Relaxed structures: PdNiGeSi

Shear strain was applied to PdNiGeSi between [100] and [010]. The strain is the decrease of the right angle between them, in hundredths of a radian. Indices refer to the conventional cell of the ordered crystal (Pmn21). Only the atoms relaxed in the strained cells.

PdNiGeSi (Pmn21), +0.75% shear strain between [100] and [010], relaxed in PBE (VASP):
{"group": "P2_1", "cell": {"a": 3.414, "b": 6.043, "c": 5.612, "beta": 90.43}, "sites": [["Ge", "2a", 0.2505, 0.9184, 0.0753], ["Ni", "2a", 0.2491, 0.1916, 0.7344], ["Pd", "2a", 0.2506, 0.3125, 0.2545], ["Si", "2a", 0.2488, 0.5775, 0.5615]]}

PdNiGeSi (Pmn21), +1.5% shear strain between [100] and [010], relaxed in PBE (VASP):
{"group": "P2_1", "cell": {"a": 3.414, "b": 6.043, "c": 5.612, "beta": 90.86}, "sites": [["Ge", "2a", 0.251, 0.9184, 0.0753], ["Ni", "2a", 0.2482, 0.1916, 0.7345], ["Pd", "2a", 0.2513, 0.3126, 0.2546], ["Si", "2a", 0.2475, 0.5774, 0.5616]]}

PdNiGeSi (Pmn21), +2.25% shear strain between [100] and [010], relaxed in PBE (VASP):
{"group": "P2_1", "cell": {"a": 3.414, "b": 6.043, "c": 5.612, "beta": 91.29}, "sites": [["Ge", "2a", 0.2515, 0.9185, 0.0753], ["Ni", "2a", 0.2473, 0.1916, 0.7346], ["Pd", "2a", 0.2519, 0.3126, 0.2547], ["Si", "2a", 0.2462, 0.5773, 0.5618]]}
